Relaxed structures: PbS

Films of PbS with (001) faces were cut to different thicknesses. Each has the bulk's composition, and bare surfaces. The in-plane lattice was held at the bulk's, and all atoms relaxed.

The (001) surface of PbS (Fm-3m), 5.9 Å film, relaxed in PBEsol (GPAW):
4
Lattice="4.1682 0 0 0 4.1682 0 0 0 15.9483" pbc="T T F"
Pb 2.084 2.084 6.572
S 0 0 6.719
S 2.084 2.084 9.229
Pb 0 0 9.376

The (001) surface of PbS (Fm-3m), 8.8 Å film, relaxed in PBEsol (GPAW):
6
Lattice="4.1682 0 0 0 4.1682 0 0 0 18.8965" pbc="T T F"
S 0 0 6.585
Pb 2.084 2.084 6.61
Pb 0 0 9.448
S 2.084 2.084 9.448
S 0 0 12.311
Pb 2.084 2.084 12.286

The (001) surface of PbS (Fm-3m), 11.8 Å film, relaxed in PBEsol (GPAW):
8
Lattice="4.1682 0 0 0 4.1682 0 0 0 21.8448" pbc="T T F"
Pb 2.084 2.084 6.549
S 0 0 6.622
Pb 0 0 9.35
S 2.084 2.084 9.261
Pb 2.084 2.084 12.495
S 0 0 12.583
S 2.084 2.084 15.223
Pb 0 0 15.296

The (001) surface of PbS (Fm-3m), 14.7 Å film, relaxed in PBEsol (GPAW):
10
Lattice="4.1682 0 0 0 4.1682 0 0 0 24.793" pbc="T T F"
S 0 0 6.604
Pb 2.084 2.084 6.6
Pb 0 0 9.395
S 2.084 2.084 9.378
S 0 0 12.397
Pb 2.084 2.084 12.397
Pb 0 0 15.398
S 2.084 2.084 15.415
S 0 0 18.189
Pb 2.084 2.084 18.193
